Relaxed structures: LaLuAl2O6

In LaLuAl2O6, every La atom was replaced by Sc or Y. Each began in the structure of LaLuAl2O6, and the atoms and the lattice relaxed within its symmetry.

LaLuAl2O6 (I-42m), unstable to distortion according to a learned potential, relaxed in LDA (our DFT code):
{"group": "I-42m", "cell": {"a": 5.187, "c": 7.456}, "sites": [["Al", "4d", 0, 0.5, 0.25], ["La", "2b", 0, 0, 0.5], ["Lu", "2a", 0, 0, 0], ["O", "4c", 0, 0.5, 0], ["O", "8i", 0.1958, 0.1958, 0.7668]]}

ScLuAl2O6 (I-42m), unstable to distortion according to a learned potential, relaxed in LDA (our DFT code):
{"group": "I-42m", "cell": {"a": 5.067, "c": 7.205}, "sites": [["Al", "4d", 0, 0.5, 0.25], ["Lu", "2a", 0, 0, 0], ["O", "4c", 0, 0.5, 0], ["O", "8i", 0.1779, 0.1779, 0.7401], ["Sc", "2b", 0, 0, 0.5]]}

YLuAl2O6 (I-42m), unstable to distortion according to a learned potential, relaxed in LDA (our DFT code):
{"group": "I-42m", "cell": {"a": 5.115, "c": 7.329}, "sites": [["Al", "4d", 0, 0.5, 0.25], ["Lu", "2a", 0, 0, 0], ["O", "4c", 0, 0.5, 0], ["O", "8i", 0.1871, 0.1871, 0.7545], ["Y", "2b", 0, 0, 0.5]]}

YLuAl2O6 (I-42m), held on the lattice of LaLuAl2O6, relaxed in PBEsol (VASP):
{"group": "I-42m", "cell": {"a": 5.243, "c": 7.52}, "sites": [["Al", "4d", 0, 0.5, 0.25], ["Lu", "2a", 0, 0, 0], ["O", "4c", 0, 0.5, 0], ["O", "8i", 0.1858, 0.1858, 0.7537], ["Y", "2b", 0, 0, 0.5]]}

YLuAl2O6 (I-42m), held on the lattice of LaLuAl2O6, relaxed in LDA (our DFT code):
{"group": "I-42m", "cell": {"a": 5.187, "c": 7.456}, "sites": [["Al", "4d", 0, 0.5, 0.25], ["Lu", "2a", 0, 0, 0], ["O", "4c", 0, 0.5, 0], ["O", "8i", 0.1857, 0.1857, 0.7546], ["Y", "2b", 0, 0, 0.5]]}
